Ru2PtNi (P4/mmm)

Ru2PtNi was derived from Fe2PtNi (Pmmm; itself made from Fe3Pt by substitution) by replacing Fe by Ru.

PBEsol: plane-wave DFT (VASP), gave the structure
SevenNet-l3i5: machine-learned potential, relaxed for itself

Computing times, on virtual CPUs of a shared server
Method | k-points | One run
PBEsol (VASP) | 11×11×10 | not given
r2SCAN (Quantum ESPRESSO) | 11×11×10 | 3.9 min on 6 CPUs
SevenNet-l3i5 | n/a | under 1 s on 1 CPU
One run is the wall time to compute the 4-atom cell from scratch, at fixed geometry with those k-points, plus any analysis of its bands, orbitals and charges, which differs between methods.

The density of states is a broadened average over interpolated bands, and can be 20% or more from the value at the Fermi level itself. The properties listed below are for a state with no moment on Ni. The Fermi velocity is from interpolated bands, which at times puts it 10 to 20% too low.

The crystal is tetragonal (P4/mmm). Its primitive cell in fractional coordinates:
a, b, c = 3.706, 3.706, 3.818 Å; α, β, γ = 90°, 90°, 90°
Ru 0 0.5 0
Ru 0.5 0 0
Ni 0 0 0.5
Pt 0.5 0.5 0.5

Property | PBEsol | SevenNet-l3i5
Formation energy (eV/atom) | 0.128 | 0.112
Volume per atom (Å³) | 13.11 | 13.70
Bulk modulus (GPa) | 301 | 230
Density of states at E_F (states/eV per atom) | 1.65 | n/a
Shear modulus (GPa) | 140 | 69
Debye temperature from elasticity (K) | 440 | 313
Highest phonon at Γ (cm⁻¹) | 212 | 201
Mean Fermi velocity (10⁵ m/s) | 3.0 | n/a

It has no band gap in PBEsol, and the states at the Fermi level are mainly Ru d and Ni d.

At 0 K, PBEsol finds no imaginary vibration at the zone centre, though SevenNet-l3i5 finds it unstable, with imaginary vibration in a supercell of 32 atoms (down to 76i cm⁻¹). In PBEsol it is unstable against its elements.